Relaxed structures: GaAlN2

One point defect at a time was put into GaAlN2: Ga interstitial; H interstitial. The perfect cell has 36 atoms. Its lattice was held, and the atoms relaxed.

A neutral Ga interstitial in GaAlN2 (P3m1), 36-atom cell, spin-polarized, relaxed in PBEsol (VASP):
37
Lattice="-4.7191 -2.7246 5.0956 0 5.4492 5.0956 -4.7191 2.7246 -5.0956" pbc="T T T"
N -4.845 2.62 -1.645
N -7.942 0.944 -0.101
Al -1.453 2.646 0.157
Al -4.816 2.68 0.18
Al -3.163 5.542 0.18
N -1.602 0.81 0.516
N -4.804 0.87 0.621
N -6.355 3.648 0.615
N -3.129 3.614 0.574
N -4.771 6.391 0.615
Ga -8.699 1.381 1.519
Ga -4.77 0.919 2.541
Ga -1.506 0.937 2.522
Ga -6.352 3.632 2.562
Ga -3.175 3.64 2.6
Ga -4.756 6.396 2.562
N -3.131 0.086 2.998
N -6.286 5.436 3.11
N -4.765 2.74 3.186
N -3.19 5.468 3.186
N -1.627 2.746 3.254
N -6.136 -0.099 3.396
Ga -7.767 0.842 3.407
N -7.846 2.873 3.451
Al -3.106 0.142 4.826
Al -0.111 5.33 4.826
Al -6.33 5.462 4.996
Al -4.756 2.781 5.11
Al -3.221 5.439 5.11
Al -1.62 2.743 5.152
N -4.656 0.968 5.611
N -3.187 3.648 5.667
N -6.309 3.712 5.716
Ga -4.718 0.822 7.618
Ga -6.334 3.658 7.636
Ga -3.176 3.641 7.658
N -4.794 2.655 8.094

A neutral H interstitial in GaAlN2 (P3m1), 36-atom cell, relaxed in PBEsol (VASP):
37
Lattice="-4.7191 -2.7246 5.0956 0 5.4492 5.0956 -4.7191 2.7246 -5.0956" pbc="T T T"
N -4.704 2.746 -1.867
Al -9.369 0.024 0.004
Al -6.243 0.025 0.038
Al -3.075 0.041 0.026
Al -4.674 2.758 0.018
Al -6.24 5.472 0.018
Al -7.822 2.75 0.169
N -1.484 0.96 0.532
N -7.805 0.915 0.639
N -4.663 0.941 0.589
N -6.241 3.663 0.621
N -3.101 3.661 0.599
N -4.672 6.383 0.599
Ga -1.551 0.921 2.499
Ga -4.724 0.988 2.519
Ga -7.85 0.922 2.58
Ga -6.246 3.66 2.587
Ga -3.098 3.658 2.558
Ga -4.673 6.386 2.558
N -6.28 0.045 3.203
N -7.826 2.747 3.223
N -1.547 2.727 3.229
N -4.672 2.761 3.235
N -6.237 5.472 3.235
N -3.103 5.474 3.221
N -3.491 -0.199 3.429
H -4.353 -0.697 3.872
Al -6.236 0.048 5.1
Al -7.818 2.752 5.124
Al -4.673 2.754 5.134
N -4.683 0.957 5.735
N -6.245 3.66 5.697
N -3.089 3.665 5.684
Ga -3.079 3.589 7.614
Ga -4.7 0.914 7.676
Ga -6.249 3.658 7.661
N -4.674 2.713 8.298
